Relaxed structures: V3B2

Films of V3B2 with (100) faces were cut to different thicknesses. Each has the bulk's composition, and bare surfaces. The in-plane lattice was held at the bulk's, and all atoms relaxed.

V3B2 (P4/mbm), relaxed in PBE (Quantum ESPRESSO):
{"group": "P4/mbm", "cell": {"a": 5.722, "c": 3.017}, "sites": [["B", "4g", 0.1106, 0.3894, 0], ["V", "2a", 0, 0, 0], ["V", "4h", 0.1783, 0.6783, 0.5]]}

The (100) surface of V3B2 (P4/mbm), 5.7 Å film, relaxed in PBE (Quantum ESPRESSO):
10
Lattice="5.722 0 0 0 3.0166 0 0 0 17.9052" pbc="T T F"
V 4.822 1.508 6.655
B 0.557 0 7.023
V 2.861 0 7.406
B 5.05 0 8.24
V 1.014 1.508 8.559
V 3.875 1.508 9.346
B 2.189 0 9.665
V 0 0 10.499
B 3.418 0 10.882
V 1.961 1.508 11.25

The (100) surface of V3B2 (P4/mbm), 8.6 Å film, relaxed in PBE (Quantum ESPRESSO):
15
Lattice="5.722 0 0 0 3.0166 0 0 0 20.7684" pbc="T T F"
V 4.797 1.508 6.65
B 0.538 0 7.024
V 2.841 0 7.419
B 5.011 0 8.217
V 1.036 1.508 8.551
V 3.86 1.508 9.373
B 2.239 0 9.735
V 0 0 10.384
B 3.483 0 11.034
V 1.862 1.508 11.396
V 4.686 1.508 12.218
B 0.711 0 12.552
V 2.881 0 13.35
B 5.184 0 13.744
V 0.925 1.508 14.119

The (100) surface of V3B2 (P4/mbm), 11.5 Å film, relaxed in PBE (Quantum ESPRESSO):
20
Lattice="5.722 0 0 0 3.0166 0 0 0 23.6317" pbc="T T F"
V 4.807 1.508 6.649
B 0.546 0 7.023
V 2.853 0 7.42
B 5.024 0 8.22
V 1.042 1.508 8.554
V 3.868 1.508 9.37
B 2.247 0 9.736
V 0.009 0 10.393
B 3.503 0 11.016
V 1.851 1.508 11.398
V 4.712 1.508 12.234
B 0.642 0 12.616
V 2.87 0 13.238
B 5.108 0 13.895
V 1.007 1.508 14.261
V 3.903 1.508 15.078
B 2.163 0 15.412
V 5.714 0 16.211
B 3.407 0 16.608
V 1.946 1.508 16.982
